Relaxed structures: Ba5AgZn4

Films of Ba5AgZn4 with (110) faces were cut to different thicknesses. Each has the bulk's composition, and bare surfaces. The in-plane lattice was held at the bulk's, and all atoms relaxed.

The (110) surface of Ba5AgZn4 (P4/mmm), 5.7 Å film, relaxed in r2SCAN:
20
Lattice="20.3533 0 0 0 5.7802 0 0 0 15.8275" pbc="T T F"
Ba 0 2.89 6.371
Ba 4.097 2.89 6.363
Ba 8.117 2.89 6.369
Ba 12.237 2.89 6.369
Ba 16.256 2.89 6.363
Zn 2.037 0 6.94
Zn 6.085 0 6.851
Ag 10.177 0 6.91
Zn 14.269 0 6.851
Zn 18.317 0 6.94
Zn 2.037 2.89 8.888
Ag 10.177 2.89 8.918
Zn 18.317 2.89 8.888
Zn 6.085 2.89 8.977
Zn 14.269 2.89 8.977
Ba 0 0 9.457
Ba 4.097 0 9.465
Ba 8.117 0 9.458
Ba 12.237 0 9.458
Ba 16.256 0 9.465

The (110) surface of Ba5AgZn4 (P4/mmm), 5.7 Å film, relaxed in PBEsol:
20
Lattice="19.9181 0 0 0 5.655 0 0 0 15.8275" pbc="T T F"
Ba 4.004 2.828 6.348
Ba 15.914 2.828 6.348
Ba 0 2.828 6.383
Ba 7.955 2.828 6.371
Ba 11.963 2.828 6.371
Zn 5.947 0 6.902
Ag 9.959 0 6.943
Zn 13.971 0 6.902
Zn 2.017 0 6.965
Zn 17.901 0 6.965
Zn 2.017 2.828 8.862
Zn 5.947 2.828 8.926
Ag 9.959 2.828 8.884
Zn 13.971 2.828 8.926
Zn 17.901 2.828 8.862
Ba 0 0 9.444
Ba 4.004 0 9.48
Ba 7.955 0 9.457
Ba 11.963 0 9.457
Ba 15.914 0 9.48

The (110) surface of Ba5AgZn4 (P4/mmm), 8.5 Å film, relaxed in r2SCAN:
30
Lattice="20.3533 0 0 0 5.7802 0 0 0 18.655" pbc="T T F"
Ba 0 2.89 6.439
Ba 4.073 2.89 6.439
Ba 8.109 2.89 6.422
Ba 12.244 2.89 6.422
Ba 16.28 2.89 6.439
Zn 2.047 0 6.67
Zn 6.066 0 6.666
Ag 10.177 0 6.687
Zn 14.287 0 6.666
Zn 18.307 0 6.67
Ba 0 0 9.328
Ba 4.06 0 9.328
Ba 8.098 0 9.328
Ba 12.255 0 9.328
Ba 16.293 0 9.328
Zn 1.986 2.89 9.328
Zn 6.078 2.89 9.328
Ag 10.177 2.89 9.328
Zn 14.276 2.89 9.328
Zn 18.367 2.89 9.328
Zn 2.047 0 11.985
Zn 6.066 0 11.989
Ag 10.177 0 11.968
Zn 14.287 0 11.989
Zn 18.307 0 11.985
Ba 0 2.89 12.216
Ba 4.073 2.89 12.216
Ba 8.109 2.89 12.233
Ba 12.244 2.89 12.233
Ba 16.28 2.89 12.216

The (110) surface of Ba5AgZn4 (P4/mmm), 8.5 Å film, relaxed in PBEsol:
30
Lattice="19.9181 0 0 0 5.655 0 0 0 18.655" pbc="T T F"
Ba 7.952 2.828 6.444
Ba 11.966 2.828 6.444
Ba 0 2.828 6.474
Ba 3.988 2.828 6.474
Ba 15.93 2.828 6.474
Zn 2.002 0 6.723
Zn 5.936 0 6.724
Ag 9.959 0 6.736
Zn 13.982 0 6.724
Zn 17.916 0 6.723
Ba 0 0 9.328
Ba 3.975 0 9.328
Ba 7.941 0 9.328
Ba 11.977 0 9.328
Ba 15.943 0 9.328
Zn 1.943 2.828 9.328
Zn 5.963 2.828 9.328
Ag 9.959 2.828 9.328
Zn 13.955 2.828 9.328
Zn 17.975 2.828 9.328
Zn 2.002 0 11.932
Zn 5.936 0 11.931
Ag 9.959 0 11.919
Zn 13.982 0 11.931
Zn 17.916 0 11.932
Ba 0 2.828 12.181
Ba 3.988 2.828 12.181
Ba 7.952 2.828 12.211
Ba 11.966 2.828 12.211
Ba 15.93 2.828 12.181
